Relaxed structures: NbCo2

In NbCo2, a fraction x of the Co atoms was replaced by Ir. Every composition used one cell of 12 atoms with 8 of these sites, and the atoms and the lattice relaxed.

Nb4Co5Ir3 (P2/m), spin-polarized, unstable to distortion according to a learned potential, relaxed in r2SCAN (doubtful):
{"group": "P2/m", "cell": {"a": 5.149, "b": 4.77, "c": 6.91, "beta": 93.44}, "sites": [["Co", "1g", 0.5, 0, 0.5], ["Co", "4o", 0.2622, 0.2503, 0.2577], ["Ir", "1b", 0, 0.5, 0], ["Ir", "1c", 0, 0, 0.5], ["Ir", "1e", 0.5, 0.5, 0], ["Nb", "2m", 0.2319, 0, 0.884], ["Nb", "2n", 0.2623, 0.5, 0.6179]]}

Nb4Co5Ir3 (P2/m), spin-polarized, unstable to distortion according to a learned potential, relaxed in HSE06 (doubtful):
{"group": "P2/m", "cell": {"a": 5.284, "b": 4.711, "c": 6.978, "beta": 94.32}, "sites": [["Co", "1g", 0.5, 0, 0.5], ["Co", "4o", 0.26, 0.249, 0.2567], ["Ir", "1b", 0, 0.5, 0], ["Ir", "1c", 0, 0, 0.5], ["Ir", "1e", 0.5, 0.5, 0], ["Nb", "2m", 0.2245, 0, 0.8862], ["Nb", "2n", 0.2681, 0.5, 0.621]]}

Nb4Co5Ir3 (P2/m), spin-polarized, unstable to distortion according to a learned potential, relaxed in HSE12s (doubtful):
{"group": "P2/m", "cell": {"a": 5.249, "b": 4.976, "c": 6.849, "beta": 92.36}, "sites": [["Co", "1g", 0.5, 0, 0.5], ["Co", "4o", 0.2652, 0.2512, 0.2557], ["Ir", "1b", 0, 0.5, 0], ["Ir", "1c", 0, 0, 0.5], ["Ir", "1e", 0.5, 0.5, 0], ["Nb", "2m", 0.2319, 0, 0.8814], ["Nb", "2n", 0.2324, 0.5, 0.6352]]}

Nb4Co3Ir5 (P2/m), spin-polarized, unstable to distortion according to a learned potential, relaxed in r2SCAN (doubtful):
{"group": "P2/m", "cell": {"a": 4.861, "b": 5.226, "c": 7.014, "beta": 91.88}, "sites": [["Co", "1a", 0, 0, 0], ["Co", "1f", 0, 0.5, 0.5], ["Co", "1h", 0.5, 0.5, 0.5], ["Ir", "1d", 0.5, 0, 0], ["Ir", "4o", 0.2358, 0.2499, 0.2582], ["Nb", "2m", 0.2494, 0, 0.6354], ["Nb", "2n", 0.2552, 0.5, 0.8723]]}

Nb4Co3Ir5 (P2/m), spin-polarized, unstable to distortion according to a learned potential, relaxed in HSE06 (doubtful):
{"group": "P2/m", "cell": {"a": 4.832, "b": 5.271, "c": 7.039, "beta": 91.91}, "sites": [["Co", "1a", 0, 0, 0], ["Co", "1f", 0, 0.5, 0.5], ["Co", "1h", 0.5, 0.5, 0.5], ["Ir", "1d", 0.5, 0, 0], ["Ir", "4o", 0.2344, 0.2502, 0.2564], ["Nb", "2m", 0.2501, 0, 0.6341], ["Nb", "2n", 0.2615, 0.5, 0.8732]]}

Nb4Co3Ir5 (P2/m), spin-polarized, unstable to distortion according to a learned potential, relaxed in HSE12s (doubtful):
{"group": "P2/m", "cell": {"a": 4.872, "b": 5.286, "c": 7.067, "beta": 92.46}, "sites": [["Co", "1a", 0, 0, 0], ["Co", "1f", 0, 0.5, 0.5], ["Co", "1h", 0.5, 0.5, 0.5], ["Ir", "1d", 0.5, 0, 0], ["Ir", "4o", 0.2385, 0.2506, 0.2541], ["Nb", "2m", 0.2409, 0, 0.6299], ["Nb", "2n", 0.2605, 0.5, 0.8799]]}

Nb2CoIr3 (C2/m), spin-polarized, relaxed in PBEsol:
{"group": "C2/m", "cell": {"a": 8.367, "b": 5.126, "c": 4.906, "beta": 122.22}, "sites": [["Co", "2c", 0, 0, 0.5], ["Ir", "2a", 0, 0, 0], ["Ir", "4f", 0.25, 0.25, 0.5], ["Nb", "4i", 0.1258, 0.5, 0.874]]}

NbIr2 (I41/amd), relaxed in PBEsol:
{"group": "I4_1/amd", "origin": 2, "cell": {"a": 5.114, "c": 7.217}, "sites": [["Ir", "8c", 0, 0, 0], ["Nb", "4b", 0, 0.25, 0.375]]}

NbIr2 (I41/amd), relaxed in r2SCAN:
{"group": "I4_1/amd", "origin": 2, "cell": {"a": 5.137, "c": 7.249}, "sites": [["Ir", "8c", 0, 0, 0], ["Nb", "4b", 0, 0.25, 0.375]]}

NbIr2 (I41/amd), relaxed in HSE06:
{"group": "I4_1/amd", "origin": 2, "cell": {"a": 5.114, "c": 7.214}, "sites": [["Ir", "8c", 0, 0, 0], ["Nb", "4b", 0, 0.25, 0.375]]}

NbIr2 (I41/amd), relaxed in HSE12s:
{"group": "I4_1/amd", "origin": 2, "cell": {"a": 5.101, "c": 7.197}, "sites": [["Ir", "8c", 0, 0, 0], ["Nb", "4b", 0, 0.25, 0.375]]}
